Relaxed structures: Pd3AuZn

Films of Pd3AuZn with (001) faces were cut to different thicknesses. Each has the bulk's composition, and bare surfaces. Indices refer to the conventional cell of the ordered crystal (C2/c). The in-plane lattice was held at the bulk's, and all atoms relaxed.

The (001) surface of Pd3AuZn (C2/c), 4.5 Å film, relaxed in r2SCAN (VASP):
10
Lattice="7.3959 0.0069 0 -1.5267 4.4933 0 0 0 15.2622" pbc="T T F"
Au 2.119 0.321 6.359
Pd -0.003 2.12 6.486
Pd 5.299 3.926 6.524
Zn 4.807 1.242 6.632
Pd 2.716 3.016 6.555
Zn 1.506 1.953 8.63
Pd 3.597 0.179 8.707
Pd -0.513 3.762 8.738
Pd 6.315 1.075 8.776
Au 4.193 2.874 8.903

The (001) surface of Pd3AuZn (C2/c), 4.5 Å film, relaxed in PBEsol (Quantum ESPRESSO):
10
Lattice="7.3303 0.0041 0 -1.5148 4.4583 0 0 0 15.2622" pbc="T T F"
Au 2.094 0.328 6.381
Pd -0.001 2.115 6.499
Pd 5.253 3.904 6.53
Zn 4.751 1.241 6.624
Pd 2.684 3.002 6.557
Zn 1.504 1.926 8.638
Pd 3.572 0.165 8.705
Pd -0.512 3.722 8.732
Pd 6.257 1.053 8.763
Au 4.161 2.84 8.881

The (001) surface of Pd3AuZn (C2/c), 6.8 Å film, relaxed in r2SCAN (VASP):
15
Lattice="7.3959 0.0069 0 -1.5267 4.4933 0 0 0 17.5244" pbc="T T F"
Au 2.119 0.334 6.386
Pd 0.023 2.131 6.513
Pd 2.69 3.019 6.513
Pd 5.309 3.931 6.47
Zn 4.804 1.217 6.589
Pd 3.605 0.133 8.762
Pd 6.302 1.049 8.762
Zn 1.507 1.926 8.762
Au 4.217 2.847 8.762
Pd -0.497 3.751 8.762
Zn 3.689 4.497 10.936
Pd 0.455 0.86 11.012
Pd 3.111 1.78 11.011
Pd 5.743 2.652 11.054
Au 1.022 3.562 11.138

The (001) surface of Pd3AuZn (C2/c), 6.8 Å film, relaxed in PBEsol (Quantum ESPRESSO):
15
Lattice="7.3303 0.0041 0 -1.5148 4.4583 0 0 0 17.5244" pbc="T T F"
Au 2.091 0.349 6.414
Pd 0.017 2.133 6.532
Pd 2.657 3.013 6.529
Pd 5.257 3.919 6.492
Zn 4.747 1.225 6.59
Pd 3.577 0.132 8.762
Pd 6.246 1.039 8.762
Zn 1.503 1.914 8.762
Au 4.18 2.824 8.762
Pd -0.497 3.721 8.762
Zn 3.656 4.437 10.934
Pd 0.458 0.835 10.993
Pd 3.087 1.745 10.995
Pd 5.702 2.611 11.032
Au 1.016 3.513 11.11

The (001) surface of Pd3AuZn (C2/c), 9.0 Å film, relaxed in r2SCAN (VASP):
20
Lattice="7.3959 0.0069 0 -1.5267 4.4933 0 0 0 19.7865" pbc="T T F"
Au 2.133 0.322 6.367
Pd 0.03 2.118 6.514
Pd 2.702 3.01 6.499
Pd 5.309 3.923 6.472
Zn 4.808 1.221 6.585
Pd 3.619 0.15 8.739
Zn 1.528 1.918 8.735
Pd -0.507 3.755 8.73
Pd 6.285 1.049 8.78
Au 4.204 2.854 8.775
Pd 0.471 0.841 11.007
Pd 3.137 1.74 11.048
Au 1.025 3.53 11.012
Pd 5.737 2.628 11.057
Zn 3.701 4.466 11.051
Zn 1.948 0.669 13.202
Pd -0.08 2.461 13.315
Pd 2.528 3.374 13.288
Pd 5.2 4.266 13.272
Au 4.623 1.568 13.419

The (001) surface of Pd3AuZn (C2/c), 9.0 Å film, relaxed in PBEsol (Quantum ESPRESSO):
20
Lattice="7.3303 0.0041 0 -1.5148 4.4583 0 0 0 19.7865" pbc="T T F"
Au 2.095 0.356 6.416
Pd 0.012 2.138 6.539
Pd 2.659 3.022 6.527
Pd 5.252 3.928 6.505
Zn 4.747 1.246 6.59
Zn 1.514 1.913 8.742
Pd -0.51 3.733 8.747
Pd 3.588 0.157 8.753
Pd 6.227 1.048 8.786
Au 4.164 2.838 8.78
Pd 0.468 0.824 11.001
Pd 3.108 1.715 11.034
Pd 5.691 2.598 11.04
Au 1.017 3.493 11.006
Zn 3.667 4.418 11.045
Zn 1.948 0.627 13.196
Pd 5.169 4.193 13.248
Pd -0.072 2.403 13.282
Pd 2.522 3.309 13.26
Au 4.601 1.517 13.371
